Relaxed structures: SrSnO3

In SrSnO3, a fraction x of the Sn atoms was replaced by Hf. Every composition used one cell of 10 atoms with 2 of these sites, and the atoms and the lattice relaxed.

SrSnO3 (I4/mcm), unstable to distortion according to a learned potential, relaxed in LDA (SIESTA):
{"group": "I4/mcm", "cell": {"a": 5.617, "c": 8.26}, "sites": [["O", "4a", 0, 0, 0.25], ["O", "8h", 0.1859, 0.3141, 0.5], ["Sn", "4c", 0, 0, 0], ["Sr", "4b", 0, 0.5, 0.25]]}

Sr2HfSnO6 (I4/m), unstable to distortion according to a learned potential, relaxed in rSCAN (VASP):
{"group": "I4/m", "cell": {"a": 5.708, "c": 8.219}, "sites": [["Hf", "2a", 0, 0, 0], ["O", "4e", 0, 0, 0.25], ["O", "8h", 0.2005, 0.299, 0.5], ["Sn", "2b", 0, 0, 0.5], ["Sr", "4d", 0, 0.5, 0.25]]}

SrHfO3 (I4/mcm), relaxed in rSCAN (VASP):
{"group": "I4/mcm", "cell": {"a": 5.724, "c": 8.257}, "sites": [["Hf", "4c", 0, 0, 0], ["O", "4a", 0, 0, 0.25], ["O", "8h", 0.1981, 0.3019, 0.5], ["Sr", "4b", 0, 0.5, 0.25]]}

SrHfO3 (I4/mcm), relaxed in LDA (SIESTA):
{"group": "I4/mcm", "cell": {"a": 5.648, "c": 8.193}, "sites": [["Hf", "4c", 0, 0, 0], ["O", "4a", 0, 0, 0.25], ["O", "8h", 0.1923, 0.3077, 0.5], ["Sr", "4b", 0, 0.5, 0.25]]}
